Relaxed structures: Be5Pd

In Be5Pd, every Pd atom was replaced by Co, Cu or Zn. Each began in the structure of Be5Pd, and the atoms and the lattice relaxed within its symmetry.

Be5Pd (F-43m), relaxed in r2SCAN (our DFT code):
{"group": "F-43m", "cell": {"a": 5.975}, "sites": [["Be", "4c", 0.25, 0.25, 0.25], ["Be", "16e", 0.1248, 0.1248, 0.6248], ["Pd", "4a", 0, 0, 0]]}

Be5Pd (F-43m), relaxed in OFR2 (VASP):
{"group": "F-43m", "cell": {"a": 5.975}, "sites": [["Be", "4c", 0.25, 0.25, 0.25], ["Be", "16e", 0.1249, 0.1249, 0.6249], ["Pd", "4a", 0, 0, 0]]}

Be5Pd (F-43m), relaxed in TPSS (VASP):
{"group": "F-43m", "cell": {"a": 5.981}, "sites": [["Be", "4c", 0.25, 0.25, 0.25], ["Be", "16e", 0.1248, 0.1248, 0.6248], ["Pd", "4a", 0, 0, 0]]}

Be5Pd (F-43m), relaxed in HSE06 (our DFT code):
{"group": "F-43m", "cell": {"a": 5.96}, "sites": [["Be", "4c", 0.25, 0.25, 0.25], ["Be", "16e", 0.1248, 0.1248, 0.6248], ["Pd", "4a", 0, 0, 0]]}

Be5Co (F-43m), relaxed in r2SCAN (our DFT code):
{"group": "F-43m", "cell": {"a": 5.762}, "sites": [["Be", "4c", 0.25, 0.25, 0.25], ["Be", "16e", 0.1257, 0.1257, 0.6257], ["Co", "4a", 0, 0, 0]]}

Be5Co (F-43m), relaxed in OFR2 (VASP):
{"group": "F-43m", "cell": {"a": 5.77}, "sites": [["Be", "4c", 0.25, 0.25, 0.25], ["Be", "16e", 0.1256, 0.1256, 0.6256], ["Co", "4a", 0, 0, 0]]}

Be5Co (F-43m), relaxed in TPSS (VASP):
{"group": "F-43m", "cell": {"a": 5.767}, "sites": [["Be", "4c", 0.25, 0.25, 0.25], ["Be", "16e", 0.1256, 0.1256, 0.6256], ["Co", "4a", 0, 0, 0]]}

Be5Co (F-43m), relaxed in HSE06 (our DFT code):
{"group": "F-43m", "cell": {"a": 5.742}, "sites": [["Be", "4c", 0.25, 0.25, 0.25], ["Be", "16e", 0.1254, 0.1254, 0.6254], ["Co", "4a", 0, 0, 0]]}

Be5Cu (F-43m), relaxed in PBEsol (our DFT code):
{"group": "F-43m", "cell": {"a": 5.859}, "sites": [["Be", "4c", 0.25, 0.25, 0.25], ["Be", "16e", 0.125, 0.125, 0.625], ["Cu", "4a", 0, 0, 0]]}

Be5Cu (F-43m), relaxed in LDA (VASP):
{"group": "F-43m", "cell": {"a": 5.803}, "sites": [["Be", "4c", 0.25, 0.25, 0.25], ["Be", "16e", 0.125, 0.125, 0.625], ["Cu", "4a", 0, 0, 0]]}

Be5Cu (F-43m), relaxed in OFR2 (VASP):
{"group": "F-43m", "cell": {"a": 5.885}, "sites": [["Be", "4c", 0.25, 0.25, 0.25], ["Be", "16e", 0.125, 0.125, 0.625], ["Cu", "4a", 0, 0, 0]]}

Be5Cu (F-43m), relaxed in TPSS (VASP):
{"group": "F-43m", "cell": {"a": 5.884}, "sites": [["Be", "4c", 0.25, 0.25, 0.25], ["Be", "16e", 0.125, 0.125, 0.625], ["Cu", "4a", 0, 0, 0]]}

Be5Cu (F-43m), relaxed in HSE06 (our DFT code):
{"group": "F-43m", "cell": {"a": 5.892}, "sites": [["Be", "4c", 0.25, 0.25, 0.25], ["Be", "16e", 0.1249, 0.1249, 0.6249], ["Cu", "4a", 0, 0, 0]]}

Be5Zn (F-43m), relaxed in PBEsol (our DFT code):
{"group": "F-43m", "cell": {"a": 5.974}, "sites": [["Be", "4c", 0.25, 0.25, 0.25], ["Be", "16e", 0.1244, 0.1244, 0.6244], ["Zn", "4a", 0, 0, 0]]}

Be5Zn (F-43m), relaxed in LDA (VASP):
{"group": "F-43m", "cell": {"a": 5.913}, "sites": [["Be", "4c", 0.25, 0.25, 0.25], ["Be", "16e", 0.1244, 0.1244, 0.6244], ["Zn", "4a", 0, 0, 0]]}

Be5Zn (F-43m), relaxed in OFR2 (VASP):
{"group": "F-43m", "cell": {"a": 5.998}, "sites": [["Be", "4c", 0.25, 0.25, 0.25], ["Be", "16e", 0.1245, 0.1245, 0.6245], ["Zn", "4a", 0, 0, 0]]}

Be5Zn (F-43m), relaxed in TPSS (VASP):
{"group": "F-43m", "cell": {"a": 5.995}, "sites": [["Be", "4c", 0.25, 0.25, 0.25], ["Be", "16e", 0.1244, 0.1244, 0.6244], ["Zn", "4a", 0, 0, 0]]}

Be5Zn (F-43m), relaxed in HSE06 (our DFT code):
{"group": "F-43m", "cell": {"a": 6.011}, "sites": [["Be", "4c", 0.25, 0.25, 0.25], ["Be", "16e", 0.1243, 0.1243, 0.6243], ["Zn", "4a", 0, 0, 0]]}

Be5Cu (F-43m), held on the lattice of Be5Pd, relaxed in r2SCAN (our DFT code):
{"group": "F-43m", "cell": {"a": 5.975}, "sites": [["Be", "4c", 0.25, 0.25, 0.25], ["Be", "16e", 0.1251, 0.1251, 0.6251], ["Cu", "4a", 0, 0, 0]]}

Be5Cu (F-43m), held on the lattice of Be5Pd, relaxed in PBEsol (our DFT code):
{"group": "F-43m", "cell": {"a": 5.949}, "sites": [["Be", "4c", 0.25, 0.25, 0.25], ["Be", "16e", 0.1251, 0.1251, 0.6251], ["Cu", "4a", 0, 0, 0]]}

Be5Cu (F-43m), held on the lattice of Be5Pd, relaxed in LDA (VASP):
{"group": "F-43m", "cell": {"a": 5.898}, "sites": [["Be", "4c", 0.25, 0.25, 0.25], ["Be", "16e", 0.125, 0.125, 0.625], ["Cu", "4a", 0, 0, 0]]}

Be5Cu (F-43m), held on the lattice of Be5Pd, relaxed in OFR2 (VASP):
{"group": "F-43m", "cell": {"a": 5.975}, "sites": [["Be", "4c", 0.25, 0.25, 0.25], ["Be", "16e", 0.1251, 0.1251, 0.6251], ["Cu", "4a", 0, 0, 0]]}

Be5Cu (F-43m), held on the lattice of Be5Pd, relaxed in TPSS (VASP):
{"group": "F-43m", "cell": {"a": 5.981}, "sites": [["Be", "4c", 0.25, 0.25, 0.25], ["Be", "16e", 0.125, 0.125, 0.625], ["Cu", "4a", 0, 0, 0]]}

Be5Cu (F-43m), held on the lattice of Be5Pd, relaxed in HSE06 (our DFT code):
{"group": "F-43m", "cell": {"a": 5.96}, "sites": [["Be", "4c", 0.25, 0.25, 0.25], ["Be", "16e", 0.1249, 0.1249, 0.6249], ["Cu", "4a", 0, 0, 0]]}
